Relaxed structures: Ge6SnTe8

Shear strain was applied to Ge6SnTe8 between [11-20] and [0001]. The strain is the decrease of the right angle between them, in hundredths of a radian. Indices refer to the conventional cell of the ordered crystal (R-3). Only the atoms relaxed in the strained cells.

Ge6SnTe8 (R-3), relaxed in rev-vdW-DF2 (Quantum ESPRESSO):
{"group": "R-3", "cell": {"a": 9.899, "c": 16.041}, "sites": [["Ge", "18f", 0.0091, 0.242, 0.366], ["Sn", "3a", 0, 0, 0], ["Te", "6c", 0, 0, 0.2735], ["Te", "18f", 0.0391, 0.7647, 0.1013]]}

Ge6SnTe8 (R-3), +0.75% shear strain between [11-20] and [0001], relaxed in r2SCAN+rVV10 (VASP):
{"group": "P-1", "cell": {"a": 7.944, "b": 7.97, "c": 7.996, "alpha": 75.19, "beta": 75.33, "gamma": 75.48}, "sites": [["Ge", "2i", 0.1122, 0.5934, 0.3717], ["Ge", "2i", 0.3723, 0.1119, 0.5929], ["Ge", "2i", 0.4062, 0.6282, 0.8887], ["Sn", "1a", 0, 0, 0], ["Te", "2i", 0.1426, 0.3254, 0.8231], ["Te", "2i", 0.1747, 0.8586, 0.6756], ["Te", "2i", 0.276, 0.2768, 0.2771], ["Te", "2i", 0.3266, 0.8245, 0.1405]]}

Ge6SnTe8 (R-3), +0.75% shear strain between [11-20] and [0001], relaxed in rev-vdW-DF2 (Quantum ESPRESSO):
{"group": "P-1", "cell": {"a": 7.8, "b": 7.825, "c": 7.85, "alpha": 78.32, "beta": 78.47, "gamma": 78.63}, "sites": [["Ge", "2i", 0.1245, 0.5996, 0.3752], ["Ge", "2i", 0.3758, 0.1249, 0.5983], ["Ge", "2i", 0.4008, 0.6255, 0.8777], ["Sn", "1a", 0, 0, 0], ["Te", "2i", 0.1412, 0.3367, 0.8257], ["Te", "2i", 0.1728, 0.8598, 0.6644], ["Te", "2i", 0.2726, 0.2743, 0.2739], ["Te", "2i", 0.3378, 0.8282, 0.1401]]}

Ge6SnTe8 (R-3), +1.5% shear strain between [11-20] and [0001], relaxed in r2SCAN+rVV10 (VASP):
{"group": "P-1", "cell": {"a": 7.918, "b": 7.97, "c": 8.022, "alpha": 75.05, "beta": 75.33, "gamma": 75.62}, "sites": [["Ge", "2i", 0.1125, 0.5933, 0.3714], ["Ge", "2i", 0.3728, 0.1123, 0.5924], ["Ge", "2i", 0.4057, 0.6284, 0.8892], ["Sn", "1a", 0, 0, 0], ["Te", "2i", 0.1437, 0.3254, 0.8219], ["Te", "2i", 0.174, 0.8588, 0.6767], ["Te", "2i", 0.2754, 0.2769, 0.2776], ["Te", "2i", 0.3277, 0.8247, 0.1396]]}

Ge6SnTe8 (R-3), +1.5% shear strain between [11-20] and [0001], relaxed in rev-vdW-DF2 (Quantum ESPRESSO):
{"group": "P-1", "cell": {"a": 7.774, "b": 7.825, "c": 7.876, "alpha": 78.17, "beta": 78.47, "gamma": 78.78}, "sites": [["Ge", "2i", 0.1253, 0.6001, 0.3753], ["Ge", "2i", 0.3765, 0.126, 0.5977], ["Ge", "2i", 0.4005, 0.626, 0.879], ["Sn", "1a", 0, 0, 0], ["Te", "2i", 0.1417, 0.3368, 0.8243], ["Te", "2i", 0.1728, 0.8603, 0.6654], ["Te", "2i", 0.2717, 0.275, 0.2743], ["Te", "2i", 0.3389, 0.8293, 0.1395]]}

Ge6SnTe8 (R-3), +2.25% shear strain between [11-20] and [0001], relaxed in r2SCAN+rVV10 (VASP):
{"group": "P-1", "cell": {"a": 7.892, "b": 7.97, "c": 8.048, "alpha": 74.9, "beta": 75.33, "gamma": 75.77}, "sites": [["Ge", "2i", 0.1128, 0.5934, 0.3711], ["Ge", "2i", 0.3734, 0.1128, 0.592], ["Ge", "2i", 0.4054, 0.6285, 0.8899], ["Sn", "1a", 0, 0, 0], ["Te", "2i", 0.1448, 0.3254, 0.8208], ["Te", "2i", 0.1734, 0.8591, 0.6777], ["Te", "2i", 0.2748, 0.2771, 0.2782], ["Te", "2i", 0.3288, 0.8249, 0.1387]]}

Ge6SnTe8 (R-3), +2.25% shear strain between [11-20] and [0001], relaxed in rev-vdW-DF2 (Quantum ESPRESSO):
{"group": "P-1", "cell": {"a": 7.749, "b": 7.825, "c": 7.901, "alpha": 78.02, "beta": 78.47, "gamma": 78.93}, "sites": [["Ge", "2i", 0.126, 0.6006, 0.3754], ["Ge", "2i", 0.3772, 0.1272, 0.5971], ["Ge", "2i", 0.4002, 0.6265, 0.8804], ["Sn", "1a", 0, 0, 0], ["Te", "2i", 0.1423, 0.337, 0.823], ["Te", "2i", 0.1728, 0.8607, 0.6664], ["Te", "2i", 0.2708, 0.2756, 0.2748], ["Te", "2i", 0.3401, 0.8303, 0.1391]]}
